Computed properties of PuS (P63/mmc)

PuS was derived from PuTe (Pm-3m) by replacing Te by S, then relaxing it anew from the NiAs type structure.

How was it computed?
Structure relaxed by PBEsol in the program VASP. Also run on that structure: PBEsol+SOC (VASP).

Computing times, on virtual CPUs of a shared Intel Xeon server
Method | k-points | One run
PBEsol (VASP) | 10×10×6 | 2.7 min on 1 CPU
PBEsol+SOC (VASP) | 10×10×6 | 3 min on 6 CPUs
r2SCAN (VASP) | 10×10×6 | 3.4 min on 6 CPUs
HSEsol (VASP) | 6×6×3 | 41 min on 16 CPUs
One run is the wall time to compute the 4-atom cell from scratch, at fixed geometry with those k-points, plus any analysis of its bands, orbitals and charges, which differs between methods.

The formation energy's elemental references include the S8 molecule. In compounds of U, Np and Pu the orbital moment opposes the spin and is usually the larger, so a spin moment doesn't compare with a measured moment. Several 5f metals to which DFT gives moments, such as δ-Pu and UAl2, really have no magnetic order. Spin-orbit coupling is strong in a 5f shell, and a method leaves it out unless its name or settings say otherwise. Energies that count from Pu use its fcc form with parallel spins, and not the stable α phase. PBEsol: Without a Hubbard U, the 5f levels lie too near the Fermi level, and PBEsol's volumes for magnetic 5f compounds are typically 4 to 5% below the measured ones. PBEsol+SOC: Without a Hubbard U, the 5f levels lie too near the Fermi level. Bulk PuS (NiAs type) was computed with parallel spins. At its relaxed geometry under PBEsol, the lower of two antiparallel starts ends about 50 meV per magnetic atom higher, and no other order was tried.

What does the calculation predict?
Property | PBEsol | PBEsol+SOC
Formation energy (eV/atom) | −1.733 | n/a
Spin moment per atom (μB) | 2.85 | 2.59
Volume per atom (Å³) | 21.55 | n/a

It has no band gap in PBEsol, and the states at the Fermi level are mainly Pu f. r2SCAN in the program VASP disagrees on the volume per atom, giving 23.41 Å³. The hybrid HSE06 in the program VASP has no result, as it failed a test of convergence.

What has been measured?
A sample of this composition has been made, with a cell that fits Fm-3m (quoted by Lander et al., 1995).

What is known of its stability?
At 0 K, the machine-learned potential SevenNet-0 finds no imaginary vibration in a supercell of 16 atoms.

Where are the atoms?
The crystal is hexagonal (P63/mmc). Its primitive cell in fractional coordinates:
a, b, c = 3.853, 3.853, 6.706 Å; α, β, γ = 90°, 90°, 120°
Pu 0 0 0
Pu 0 0 0.5
S 0.3333 0.6667 0.25
S 0.6667 0.3333 0.75